ScAlSi2O7 (C2)

ScAlSi2O7 was derived from ScInSi2O7 (C2; itself made from Sc2Si2O7 by substitution) by replacing In by Al.

Method
The geometry is from PBEsol (Quantum ESPRESSO, 50 Ry cutoff) under symmetry constraints. Single-point runs followed with the hybrid PBE0 (VASP). Values from the machine-learned potential MACE-MPA-0 follow a separate relaxation.

Computing times, on virtual CPUs of a shared server
Method | k-points | One run
PBEsol (Quantum ESPRESSO) | 5×5×6 | 3.1 min on 2 CPUs
mBJ (VASP) | 5×5×6 | not given
PBE0 (VASP) | 3×3×3 | not given
MACE-MPA-0 | n/a | under 1 s on 1 CPU
One run is the wall time to compute the 11-atom cell from scratch, at fixed geometry with those k-points, plus any analysis of its bands, orbitals and charges, which differs between methods.

Structure
data_ScAlSi2O7
_symmetry_space_group_name_H-M 'C2'
_symmetry_Int_Tables_number 5
_cell_length_a 6.275
_cell_length_b 8.148
_cell_length_c 4.6
_cell_angle_alpha 90
_cell_angle_beta 101.93
_cell_angle_gamma 90
loop_
_atom_site_label
_atom_site_fract_x
_atom_site_fract_y
_atom_site_fract_z
O1 0.2645 0.8423 0.1985
O2 0.2028 0.1689 0.2202
O3 0 0.941 0.5
O4 0.1034 0.5072 0.2695
Si1 0.2735 0.4986 0.5912
Sc1 0 0.7045 0
Al1 0 0.3203 0

Sc has 6 O at 2.05 to 2.32 Å; Al has 6 O at 1.90 to 1.99 Å; Si has 4 O at 1.63 to 1.65 Å.

Properties
Property | Method and value
Band gap (eV) | PBEsol gives 4.72, PBE0 gives 7.48
Formation energy (eV/atom) | PBEsol gives −3.097, MACE-MPA-0 gives −3.159
Volume per atom (Å³) | PBEsol gives 10.46, MACE-MPA-0 gives 10.76
Bulk modulus (GPa) | MACE-MPA-0 gives 167
Harmonic-mean electron mass (m_e) | PBEsol gives 1.512

In PBEsol the gap is nearly direct; the valence edge is mainly O p; the conduction edge is mainly Sc d.

Stability
At 0 K, MACE-MPA-0 finds no imaginary vibration at the zone centre.